Relaxed structures: MgCd2Zn2S5

One point defect at a time was put into MgCd2Zn2S5: Cd-on-Zn antisite (site 1 of 2); Zn-on-Cd antisite (site 2 of 2). The perfect cell has 30 atoms. Its lattice was held, and the atoms relaxed.

MgCd2Zn2S5 (Cm), relaxed in PBEsol (VASP):
{"group": "Cm", "cell": {"a": 6.841, "b": 3.95, "c": 16.467, "beta": 97.96}, "sites": [["Cd", "2a", 0.1349, 0, 0.4051], ["Cd", "2a", 0.4966, 0.5, 0.9896], ["Mg", "2a", 0.2337, 0.5, 0.2004], ["S", "2a", 0.0841, 0, 0.2514], ["S", "2a", 0.1838, 0.5, 0.0511], ["S", "2a", 0.2169, 0, 0.6504], ["S", "2a", 0.4448, 0.5, 0.8354], ["S", "2a", 0.4885, 0, 0.4659], ["Zn", "2a", 0.0361, 0.5, 0.6079], ["Zn", "2a", 0.264, 0, 0.7928]]}

A neutral Cd-on-Zn antisite (site 1 of 2) in MgCd2Zn2S5 (Cm), 30-atom cell, relaxed in PBEsol (VASP):
30
Lattice="0 6.8413 0 5.9248 3.4207 0 -1.9749 -1.1402 -16.3087" pbc="T T T"
Cd 0.007 2.279 -16.155
Cd 3.944 2.277 -16.155
Cd 1.977 5.708 -16.155
S 0.015 2.27 -13.65
S 3.93 2.269 -13.65
S 1.973 5.719 -13.65
Zn -0.023 -0.013 -12.973
Zn 1.973 3.443 -12.973
Zn 3.969 6.829 -12.973
S -0.116 -0.067 -10.662
S 1.975 3.557 -10.662
S 4.068 6.774 -10.662
Cd 1.976 1.141 -9.915
Zn 0 4.561 -9.915
Zn 3.95 4.561 -9.915
S -0.003 4.561 -7.6
S 3.948 4.559 -7.6
S 1.974 1.14 -7.424
Cd -0.036 -0.021 -6.567
Cd 1.972 3.461 -6.568
Cd 3.983 6.818 -6.568
S -0.005 -0.003 -4.068
S 1.974 3.434 -4.068
S 3.962 6.834 -4.068
Mg 0.008 2.278 -3.252
Mg 3.945 2.278 -3.267
Mg 1.977 5.709 -3.252
S 0.003 2.28 -0.826
S 3.949 2.28 -0.845
S 1.976 5.704 -0.826

A neutral Zn-on-Cd antisite (site 2 of 2) in MgCd2Zn2S5 (Cm), 30-atom cell, relaxed in PBEsol (VASP):
30
Lattice="0 6.8413 0 5.9248 3.4207 0 -1.9749 -1.1402 -16.3087" pbc="T T T"
Cd 0 2.281 -16.168
Cd 3.95 2.28 -16.168
Zn 1.975 5.701 -16.147
S 1.973 5.7 -13.788
S -0.004 2.279 -13.646
S 3.947 9.119 -13.646
Zn 1.973 3.439 -12.983
Zn 0.015 6.83 -12.983
Zn 3.93 6.83 -12.975
S 1.975 3.43 -10.646
S 0.009 6.837 -10.646
S 3.942 6.837 -10.636
Zn 1.97 1.147 -9.931
Zn 0.001 4.561 -9.93
Zn 3.953 4.554 -9.931
S 1.962 1.151 -7.599
S 3.952 4.544 -7.599
S 0.012 4.568 -7.598
Cd 1.976 3.423 -6.566
Cd 0.002 6.841 -6.566
Cd 3.949 6.841 -6.637
S 3.952 6.842 -4.117
S 0.003 0.001 -4.037
S 1.977 3.422 -4.037
Mg -0.022 2.296 -3.21
Mg 2.002 5.716 -3.209
Mg 3.952 9.095 -3.21
S 2.098 5.772 -0.751
S 5.803 5.772 -0.751
S 3.95 8.981 -0.751
